Relaxed structures: Mn3PtN

In Mn3PtN, every N atom was replaced by C, O or As. Each began in the structure of Mn3PtN, and the atoms and the lattice relaxed within its symmetry.

Mn3PtO (P-4m2), spin-polarized, unstable to distortion according to a learned potential, relaxed in PBEsol (VASP):
{"group": "P-4m2", "cell": {"a": 3.887, "c": 3.924}, "sites": [["Mn", "1b", 0.5, 0.5, 0], ["Mn", "2g", 0, 0.5, 0.474], ["O", "1c", 0.5, 0.5, 0.5], ["Pt", "1a", 0, 0, 0]]}

Mn3PtAs (P-4m2), spin-polarized, relaxed in PBEsol (VASP):
{"group": "P-4m2", "cell": {"a": 3.923, "c": 5.729}, "sites": [["As", "1c", 0.5, 0.5, 0.5], ["Mn", "1b", 0.5, 0.5, 0], ["Mn", "2g", 0, 0.5, 0.2739], ["Pt", "1a", 0, 0, 0]]}

Mn3PtO (P-4m2), held on the lattice of Mn3PtN, spin-polarized, relaxed in r2SCAN (VASP):
{"group": "P-4m2", "cell": {"a": 3.997, "c": 3.925}, "sites": [["Mn", "1b", 0.5, 0.5, 0], ["Mn", "2g", 0, 0.5, 0.4828], ["O", "1c", 0.5, 0.5, 0.5], ["Pt", "1a", 0, 0, 0]]}

Mn3PtO (P-4m2), held on the lattice of Mn3PtN, spin-polarized, relaxed in PBEsol (VASP):
{"group": "P-4m2", "cell": {"a": 3.851, "c": 3.814}, "sites": [["Mn", "1b", 0.5, 0.5, 0], ["Mn", "2g", 0, 0.5, 0.4807], ["O", "1c", 0.5, 0.5, 0.5], ["Pt", "1a", 0, 0, 0]]}
